Crystal record: YPd4Cu2Al (R-3m)

This crystal was built from YPd4Cu2Ga (R-3m) by replacing Ga by Al.

How was it computed?
The geometry is from r2SCAN (our DFT code, 500 eV cutoff) under symmetry constraints. Values from PBEsol (our DFT code) and the machine-learned potential PET-OMAD-S follow a separate relaxation.

Computing times, on virtual CPUs of a shared AMD EPYC server
Method | k-points | One run
r2SCAN (our DFT code) | 9×9×9 | 64 s on 1 CPU
r2SCAN (GPAW) | 9×9×9 | not given
PBEsol (our DFT code) | 9×9×9 | 45 s on 1 CPU
r2SCAN (our DFT code, second run) | 9×9×9 | 57 s on 1 CPU
HSE06 (our DFT code) | 7×7×7 | 93 s on 8 CPUs
PET-OMAD-S | n/a | under 1 s on 1 CPU
One run is the wall time to compute the 8-atom cell from scratch, at fixed geometry with those k-points, plus any analysis of its bands, orbitals and charges, which differs between methods.

A machine-learned potential finds that this structure, once disturbed, distorts and gains at least 15 meV per atom. The density of states is a broadened average over interpolated bands, and can be 20% or more from the value at the Fermi level itself.

Where are the atoms?
The crystal is trigonal (R-3m). Its primitive cell in fractional coordinates:
a, b, c = 4.368, 4.368, 7.865 Å; α, β, γ = 90°, 106.12°, 120°
Cu 0.5 0.25 0.7499
Cu 0.5 0.75 0.2501
Al 0 0.5 0.5
Y 0 0 0
Pd 0.2618 0.1309 0.3927
Pd 0.7382 0.8691 0.6073
Pd 0.7832 0.3916 0.1748
Pd 0.2168 0.6084 0.8252

What does the calculation predict?
Method | Formation energy (eV/atom) | Volume per atom (Å³) | Density of states at E_F (states/eV per atom)
r2SCAN | −0.609 | 15.39 | 0.40
PBEsol | −0.593 | 15.04 | 0.42
PET-OMAD-S | −0.606 | 15.00 | n/a

It has no band gap in r2SCAN. It has none in HSE06 either.

What is known of its stability?
At 0 K, PET-OMAD-S finds almost no stiffness against one strain.